Relaxed structures: Mg3TiRh4

In Mg3TiRh4, every Ti atom was replaced by V or Zr. Each began in the structure of Mg3TiRh4, and the atoms and the lattice relaxed within its symmetry.

Mg3TiRh4 (P4/mmm), relaxed in LDA (VASP):
{"group": "P4/mmm", "cell": {"a": 4.284, "c": 6.124}, "sites": [["Mg", "1a", 0, 0, 0], ["Mg", "1b", 0, 0, 0.5], ["Mg", "1c", 0.5, 0.5, 0], ["Rh", "4i", 0, 0.5, 0.2573], ["Ti", "1d", 0.5, 0.5, 0.5]]}

Mg3TiRh4 (P4/mmm), relaxed in MS1 (VASP):
{"group": "P4/mmm", "cell": {"a": 4.34, "c": 6.204}, "sites": [["Mg", "1a", 0, 0, 0], ["Mg", "1b", 0, 0, 0.5], ["Mg", "1c", 0.5, 0.5, 0], ["Rh", "4i", 0, 0.5, 0.2566], ["Ti", "1d", 0.5, 0.5, 0.5]]}

Mg3TiRh4 (P4/mmm), relaxed in r2SCAN+rVV10 (our DFT code):
{"group": "P4/mmm", "cell": {"a": 4.325, "c": 6.18}, "sites": [["Mg", "1a", 0, 0, 0], ["Mg", "1b", 0, 0, 0.5], ["Mg", "1c", 0.5, 0.5, 0], ["Rh", "4i", 0, 0.5, 0.2569], ["Ti", "1d", 0.5, 0.5, 0.5]]}

Mg3VRh4 (P4/mmm), relaxed in PBEsol (our DFT code):
{"group": "P4/mmm", "cell": {"a": 4.277, "c": 6.172}, "sites": [["Mg", "1a", 0, 0, 0], ["Mg", "1b", 0, 0, 0.5], ["Mg", "1c", 0.5, 0.5, 0], ["Rh", "4i", 0, 0.5, 0.2625], ["V", "1d", 0.5, 0.5, 0.5]]}

Mg3VRh4 (P4/mmm), relaxed in MS1 (VASP):
{"group": "P4/mmm", "cell": {"a": 4.295, "c": 6.187}, "sites": [["Mg", "1a", 0, 0, 0], ["Mg", "1b", 0, 0, 0.5], ["Mg", "1c", 0.5, 0.5, 0], ["Rh", "4i", 0, 0.5, 0.2629], ["V", "1d", 0.5, 0.5, 0.5]]}

Mg3VRh4 (P4/mmm), relaxed in r2SCAN+rVV10 (our DFT code):
{"group": "P4/mmm", "cell": {"a": 4.282, "c": 6.163}, "sites": [["Mg", "1a", 0, 0, 0], ["Mg", "1b", 0, 0, 0.5], ["Mg", "1c", 0.5, 0.5, 0], ["Rh", "4i", 0, 0.5, 0.2619], ["V", "1d", 0.5, 0.5, 0.5]]}

Mg3ZrRh4 (P4/mmm), relaxed in PBEsol (our DFT code):
{"group": "P4/mmm", "cell": {"a": 4.412, "c": 6.254}, "sites": [["Mg", "1a", 0, 0, 0], ["Mg", "1b", 0, 0, 0.5], ["Mg", "1c", 0.5, 0.5, 0], ["Rh", "4i", 0, 0.5, 0.2486], ["Zr", "1d", 0.5, 0.5, 0.5]]}

Mg3ZrRh4 (P4/mmm), relaxed in LDA (VASP):
{"group": "P4/mmm", "cell": {"a": 4.375, "c": 6.196}, "sites": [["Mg", "1a", 0, 0, 0], ["Mg", "1b", 0, 0, 0.5], ["Mg", "1c", 0.5, 0.5, 0], ["Rh", "4i", 0, 0.5, 0.2478], ["Zr", "1d", 0.5, 0.5, 0.5]]}

Mg3ZrRh4 (P4/mmm), relaxed in MS1 (VASP):
{"group": "P4/mmm", "cell": {"a": 4.426, "c": 6.286}, "sites": [["Mg", "1a", 0, 0, 0], ["Mg", "1b", 0, 0, 0.5], ["Mg", "1c", 0.5, 0.5, 0], ["Rh", "4i", 0, 0.5, 0.2476], ["Zr", "1d", 0.5, 0.5, 0.5]]}

Mg3ZrRh4 (P4/mmm), relaxed in r2SCAN+rVV10 (our DFT code):
{"group": "P4/mmm", "cell": {"a": 4.417, "c": 6.26}, "sites": [["Mg", "1a", 0, 0, 0], ["Mg", "1b", 0, 0, 0.5], ["Mg", "1c", 0.5, 0.5, 0], ["Rh", "4i", 0, 0.5, 0.2475], ["Zr", "1d", 0.5, 0.5, 0.5]]}
